Relaxed structures: Hf2SSe2Te

One point defect at a time was put into Hf2SSe2Te: Se vacancy (site 1 of 2); Se-on-Te antisite; Te interstitial. The perfect cell has 24 atoms. Its lattice was held, and the atoms relaxed.

A neutral Se vacancy (site 1 of 2) in Hf2SSe2Te (P3m1), 24-atom cell, relaxed in r2SCAN+D3(BJ) (VASP):
{"group": "P3m1", "cell": {"a": 7.52, "c": 12.57}, "sites": [["Hf", "1b", "1/3", "2/3", 0.514], ["Hf", "1b", "1/3", "2/3", 0.9854], ["Hf", "3d", 0.3302, 0.1651, 0.9844], ["Hf", "3d", 0.3333, 0.1666, 0.513], ["S", "1c", "2/3", "1/3", 0.6198], ["S", "3d", 0.1661, 0.3321, 0.6207], ["Se", "1a", 0, 0, 0.3877], ["Se", "3d", 0.0009, 0.5004, 0.3882], ["Se", "3d", 0.5009, 0.0018, 0.864], ["Te", "1c", "2/3", "1/3", 0.1297], ["Te", "3d", 0.1663, 0.3327, 0.1315]]}

A neutral Se vacancy (site 1 of 2) in Hf2SSe2Te (P3m1), 24-atom cell, relaxed in PBE+D3(BJ) (GPAW):
{"group": "P3m1", "cell": {"a": 7.421, "c": 12.344}, "sites": [["Hf", "1b", "1/3", "2/3", 0.5127], ["Hf", "1b", "1/3", "2/3", 0.9862], ["Hf", "3d", 0.3306, 0.1653, 0.986], ["Hf", "3d", 0.3332, 0.1666, 0.5115], ["S", "1c", "2/3", "1/3", 0.6236], ["S", "3d", 0.1661, 0.3322, 0.6245], ["Se", "1a", 0, 0, 0.3802], ["Se", "3d", 0.0008, 0.5004, 0.3804], ["Se", "3d", 0.5013, 0.0025, 0.8596], ["Te", "1c", "2/3", "1/3", 0.1356], ["Te", "3d", 0.1661, 0.3323, 0.1393]]}

A neutral Te interstitial in Hf2SSe2Te (P3m1), 24-atom cell, relaxed in r2SCAN+D3(BJ) (VASP):
25
Lattice="3.7602 -6.5128 0 -7.5204 0 0 0 0 -12.5696" pbc="T T T"
Hf -3.7 -4.189 -12.489
Hf 0.076 -4.195 -12.533
Hf -5.573 -0.95 -12.491
Hf -1.824 -0.95 -12.464
Se -1.785 -5.255 -11.055
Se 1.936 -5.259 -11.031
Se 0.057 -2.059 -10.997
Se -3.71 -2.027 -10.942
Te -6.549 -0.115 -8.324
S 2.391 -6.353 -8.147
S -1.824 -3.348 -7.625
S 1.805 -3.305 -7.535
S -3.921 -0.132 -7.452
Hf -3.846 -4.668 -6.543
Hf -0.039 -4.434 -6.193
Hf -1.985 -1.283 -6.227
Hf -5.514 -1.32 -5.938
Se 1.924 -5.565 -4.733
Se -1.983 -5.506 -4.704
Se -3.692 -2.491 -4.669
Se -0.078 -2.251 -4.667
Te 0.06 -6.401 -1.778
Te -5.57 -3.117 -1.784
Te -1.826 -3.113 -1.763
Te -3.712 -6.379 -1.744

A neutral Te interstitial in Hf2SSe2Te (P3m1), 24-atom cell, relaxed in PBE+D3(BJ) (GPAW):
25
Lattice="3.7104 -6.4267 0 -7.4209 0 0 0 0 -12.3439" pbc="T T T"
Hf -3.633 -4.179 -12.265
Hf 0.086 -4.194 -12.315
Hf -5.488 -0.995 -12.262
Hf -1.785 -0.995 -12.241
Se -1.743 -5.238 -10.777
Se 1.922 -5.238 -10.793
Se -3.648 -2.052 -10.666
Se 0.069 -2.087 -10.72
Te -6.549 -0.1 -8.175
S 2.253 -6.116 -8.031
S -1.795 -3.26 -7.584
S 1.79 -3.163 -7.463
S -3.929 -0.137 -7.4
Hf -3.795 -4.533 -6.395
Hf -0.028 -4.345 -6.133
Hf -1.923 -1.217 -6.149
Hf -5.444 -1.266 -5.781
Se 1.892 -5.452 -4.585
Se -1.935 -5.369 -4.552
Se -3.606 -2.404 -4.503
Se -0.092 -2.23 -4.511
Te 0.068 -6.369 -1.82
Te -3.652 -6.349 -1.785
Te -5.482 -3.129 -1.823
Te -1.787 -3.129 -1.799
